Relaxed structures: SnGe

Biaxial strain was applied to SnGe in the (001) plane. Positive strain is tensile. The atoms and the rest of the lattice relaxed, so that the only stress is the imposed one.

SnGe (F-43m), relaxed in TM (VASP):
{"group": "F-43m", "cell": {"a": 6.085}, "sites": [["Ge", "4d", 0.25, 0.25, 0.75], ["Sn", "4a", 0, 0, 0]]}

SnGe (F-43m), +1.5% biaxial strain in the (001) plane, relaxed in PBEsol (our DFT code):
{"group": "I-4m2", "cell": {"a": 4.39, "c": 6.031}, "sites": [["Ge", "2d", 0, 0.5, 0.75], ["Sn", "2a", 0, 0, 0]]}

SnGe (F-43m), +1.5% biaxial strain in the (001) plane, relaxed in LDA (VASP):
{"group": "I-4m2", "cell": {"a": 4.348, "c": 5.973}, "sites": [["Ge", "2c", 0, 0.5, 0.25], ["Sn", "2a", 0, 0, 0]]}

SnGe (F-43m), +1.5% biaxial strain in the (001) plane, relaxed in TM (VASP):
{"group": "I-4m2", "cell": {"a": 4.368, "c": 6.006}, "sites": [["Ge", "2d", 0, 0.5, 0.75], ["Sn", "2a", 0, 0, 0]]}

SnGe (F-43m), +1.5% biaxial strain in the (001) plane, relaxed in HSE06 (our DFT code):
{"group": "I-4m2", "cell": {"a": 4.399, "c": 6.051}, "sites": [["Ge", "2c", 0, 0.5, 0.25], ["Sn", "2a", 0, 0, 0]]}

SnGe (F-43m), +3% biaxial strain in the (001) plane, relaxed in PBEsol (our DFT code):
{"group": "I-4m2", "cell": {"a": 4.455, "c": 5.943}, "sites": [["Ge", "2d", 0, 0.5, 0.75], ["Sn", "2a", 0, 0, 0]]}

SnGe (F-43m), +3% biaxial strain in the (001) plane, relaxed in LDA (VASP):
{"group": "I-4m2", "cell": {"a": 4.413, "c": 5.885}, "sites": [["Ge", "2d", 0, 0.5, 0.75], ["Sn", "2a", 0, 0, 0]]}

SnGe (F-43m), +3% biaxial strain in the (001) plane, relaxed in TM (VASP) (doubtful: the differences between the cells may be largely numerical noise or rounding):
{"group": "I-4m2", "cell": {"a": 4.432, "c": 5.882}, "sites": [["Ge", "2c", 0, 0.5, 0.25], ["Sn", "2a", 0, 0, 0]]}

SnGe (F-43m), +3% biaxial strain in the (001) plane, relaxed in HSE06 (our DFT code):
{"group": "I-4m2", "cell": {"a": 4.464, "c": 5.975}, "sites": [["Ge", "2d", 0, 0.5, 0.75], ["Sn", "2a", 0, 0, 0]]}

SnGe (F-43m), +4.5% biaxial strain in the (001) plane, relaxed in PBEsol (our DFT code):
{"group": "I-4m2", "cell": {"a": 4.519, "c": 5.851}, "sites": [["Ge", "2c", 0, 0.5, 0.25], ["Sn", "2a", 0, 0, 0]]}

SnGe (F-43m), +4.5% biaxial strain in the (001) plane, relaxed in LDA (VASP):
{"group": "I-4m2", "cell": {"a": 4.477, "c": 5.794}, "sites": [["Ge", "2c", 0, 0.5, 0.25], ["Sn", "2a", 0, 0, 0]]}

SnGe (F-43m), +4.5% biaxial strain in the (001) plane, relaxed in r2SCAN (our DFT code):
{"group": "I-4m2", "cell": {"a": 4.529, "c": 5.89}, "sites": [["Ge", "2d", 0, 0.5, 0.75], ["Sn", "2a", 0, 0, 0]]}

SnGe (F-43m), +4.5% biaxial strain in the (001) plane, relaxed in TM (VASP) (doubtful: the differences between the cells may be largely numerical noise or rounding):
{"group": "I-4m2", "cell": {"a": 4.497, "c": 5.791}, "sites": [["Ge", "2d", 0, 0.5, 0.75], ["Sn", "2a", 0, 0, 0]]}

SnGe (F-43m), +4.5% biaxial strain in the (001) plane, relaxed in HSE06 (our DFT code):
{"group": "I-4m2", "cell": {"a": 4.529, "c": 5.898}, "sites": [["Ge", "2d", 0, 0.5, 0.75], ["Sn", "2a", 0, 0, 0]]}

SnGe (F-43m), +4.5% biaxial strain in the (001) plane, other dimensions held, relaxed in PBEsol (our DFT code):
{"group": "I-4m2", "cell": {"a": 4.519, "c": 6.116}, "sites": [["Ge", "2c", 0, 0.5, 0.25], ["Sn", "2a", 0, 0, 0]]}

SnGe (F-43m), +4.5% biaxial strain in the (001) plane, other dimensions held, relaxed in LDA (VASP):
{"group": "I-4m2", "cell": {"a": 4.477, "c": 6.059}, "sites": [["Ge", "2c", 0, 0.5, 0.25], ["Sn", "2a", 0, 0, 0]]}

SnGe (F-43m), +4.5% biaxial strain in the (001) plane, other dimensions held, relaxed in r2SCAN (our DFT code):
{"group": "I-4m2", "cell": {"a": 4.529, "c": 6.129}, "sites": [["Ge", "2d", 0, 0.5, 0.75], ["Sn", "2a", 0, 0, 0]]}

SnGe (F-43m), +4.5% biaxial strain in the (001) plane, other dimensions held, relaxed in TM (VASP):
{"group": "I-4m2", "cell": {"a": 4.497, "c": 6.086}, "sites": [["Ge", "2d", 0, 0.5, 0.75], ["Sn", "2a", 0, 0, 0]]}

SnGe (F-43m), +4.5% biaxial strain in the (001) plane, other dimensions held, relaxed in HSE06 (our DFT code):
{"group": "I-4m2", "cell": {"a": 4.529, "c": 6.129}, "sites": [["Ge", "2d", 0, 0.5, 0.75], ["Sn", "2a", 0, 0, 0]]}
